Crystal record: CsCoHfO4 (Imm2)

The starting structure is that of CsAlTiO4 (Imm2), with Al replaced by Co, and Ti replaced by Hf.

VASP relaxed the atoms and the lattice in PBE+U, with PBE PAW potentials (O, Co, Cs_sv, Hf_pv), a 520 eV cutoff, Gaussian smearing of 0.05 eV, U = 3.32 eV on Co d and 3×3×3 k-points along the computed cell's own vectors. r2SCAN was run once at that geometry, with no U, from the same starting spins. The spins are collinear and spin–orbit coupling is left out, so no moment has an orbital part. An atom's moment is the part within a sphere round it, so the atoms' moments needn't add up to the cell's. In a test, such moments on V to Ni lay typically 0.2 to 0.4 μB from measured ordered moments. In a test, a search of spin orders like the one below ended with antiparallel spins for three in four known antiferromagnets, and with parallel ones for seven in eight ferromagnets.

Computing times, on virtual CPUs of a shared Intel Xeon server
Method | k-points | Work | Runs | Total CPU time
PBE+U (VASP) | 3×3×3 | 1 cell of 28 atoms, relaxed | 30 | 35 h
r2SCAN (VASP) | 3×3×3 | 1 cell of 28 atoms, fixed geometry | 1 | 1.7 h
A total includes any relaxation, mostly from another method's geometry, and further runs for band edges, spin states, other properties or references, whose cells and meshes can differ.

The PBE+U formation energy is against the pure elements, each relaxed by the same method but with no U on Co. It includes the fitted corrections of Wang et al. (2021) that the Materials Project uses: −0.687 eV for each O and −1.638 eV for each Co. In a test on known compounds, such values lay typically 0.05 eV per atom from measured enthalpies, and over 0.18 in one case of ten. It doesn't show whether the crystal is stable against other compounds.

Net spin moment of the 28-atom cell: PBE+U gives 0.00 μB, r2SCAN gives 0.00 μB
Formation energy: PBE+U gives −2.498 eV/atom
Volume: PBE+U gives 21.48 Å³ per atom

In PBE+U the state given has antiparallel spins that cancel, and a gap at the computed k-points. Its spins started with sizes of 4 μB on Co. The cell was doubled to hold this order. The crystal was first relaxed from a start with parallel spins, and two other patterns of signs were then tried at that geometry. The lower lay 208 meV per atom of Co below the first state, so it was relaxed in its turn and is the one given. The first had parallel spins, with a net moment of 16.00 μB for this cell. An order that wasn't tried may lie lower. The relaxation kept the symmetry of the atoms and their starting spins. Any distortions of under 0.02 Å were then averaged out.

The crystal is orthorhombic (Imm2). Its 28-atom cell in POSCAR format:
CsCoHfO4
1.0
3.079 4.6878 -5.2079
-3.079 4.6878 5.2079
9.2367 4.6878 5.208
O Co Cs Hf
16 4 4 4
Direct
0.5073 0.7797 0.2556
0.5073 0.027 0.0084
0.9647 0.237 0.2556
0.9647 0.4843 0.0084
0.8011 0.5572 0.252
0.1908 0.9468 0.252
0.2416 0.6292 0.1292
0.3639 0.318 0.318
0.5073 0.2797 0.7556
0.5073 0.527 0.5084
0.9647 0.737 0.7556
0.9647 0.9843 0.5084
0.8011 0.0572 0.752
0.1908 0.4468 0.752
0.2416 0.1292 0.6292
0.3639 0.818 0.818
0.9957 0.4906 0.165
0.3445 0.8393 0.165
0.9957 0.9906 0.665
0.3445 0.3393 0.665
0.553 0.9735 0.4735
0.9021 0.049 0.049
0.553 0.4735 0.9735
0.9021 0.549 0.549
0.1248 0.1274 0.3342
0.5384 0.541 0.3342
0.1248 0.6274 0.8342
0.5384 0.041 0.8342

Spin moments in μB, in the same order of atoms:
PBE+U: −0.11 −0.12 0.11 0.12 0.17 −0.17 0.00 0.00 0.11 0.12 −0.11 −0.12 −0.17 0.17 0.00 0.00 2.98 −2.98 −2.98 2.98 0.00 0.00 0.00 0.00 −0.03 0.03 0.03 −0.03
r2SCAN: −0.12 −0.14 0.12 0.14 0.19 −0.19 0.00 0.00 0.12 0.14 −0.12 −0.14 −0.19 0.19 0.00 0.00 2.91 −2.91 −2.91 2.91 0.00 0.00 0.00 0.00 −0.03 0.03 0.03 −0.03